Relaxed structures: YCu3Te3

One point defect at a time was put into YCu3Te3: Cu vacancy; Y vacancy. The perfect cell has 28 atoms. Its lattice was held, and the atoms relaxed.

A neutral Cu vacancy in YCu3Te3 (R-3), 28-atom cell, relaxed in PBEsol:
27
Lattice="-7.308 0 0 -3.654 -6.3289 0 0 4.2192 13.776" pbc="T T T"
Cu -6.348 -2.002 0.834
Cu -2.404 0.145 0.813
Cu -9.815 -4.442 0.881
Te -4.924 -4.084 1.743
Te -8.754 -2.126 1.699
Te -4.852 -0.11 1.791
Y -7.41 -4.172 3.523
Y -7.412 -0.022 3.456
Te -9.974 -4.089 5.175
Te -2.643 -0.147 5.164
Te -6.136 -2.08 5.259
Cu -5.178 -4.354 5.97
Cu -5.1 0.179 6
Cu -8.534 -2.154 6.084
Cu -2.439 0.055 7.828
Cu -5.796 2.263 7.818
Te -1.047 2.124 8.507
Te -8.261 -1.952 8.641
Te -4.892 -0.048 8.583
Y -3.515 2.062 10.243
Y -3.493 -2.116 10.289
Te -6.068 -2.007 11.986
Te -6.004 1.965 12.03
Te -2.172 0.002 12.064
Cu -4.578 -0.109 12.925
Cu -1.118 2.309 12.869
Cu -8.513 -2.264 12.957

A neutral Y vacancy in YCu3Te3 (R-3), 28-atom cell, relaxed in PBEsol:
{"group": "R3", "cell": {"a": 7.308, "c": 41.328}, "sites": [["Cu", "9b", 0.0032, 0.6481, 0.6856], ["Cu", "9b", 0.02, 0.3531, 0.3109], ["Cu", "9b", 0.0332, 0.6679, 0.1883], ["Cu", "9b", 0.0386, 0.3516, 0.1482], ["Te", "9b", 0.0003, 0.6522, 0.6234], ["Te", "9b", 0.0016, 0.3536, 0.5432], ["Te", "9b", 0.0058, 0.6907, 0.7916], ["Te", "9b", 0.0166, 0.3478, 0.3749], ["Y", "3a", 0, 0, 0.0824], ["Y", "3a", 0, 0, 0.4176], ["Y", "3a", 0, 0, 0.5829]]}
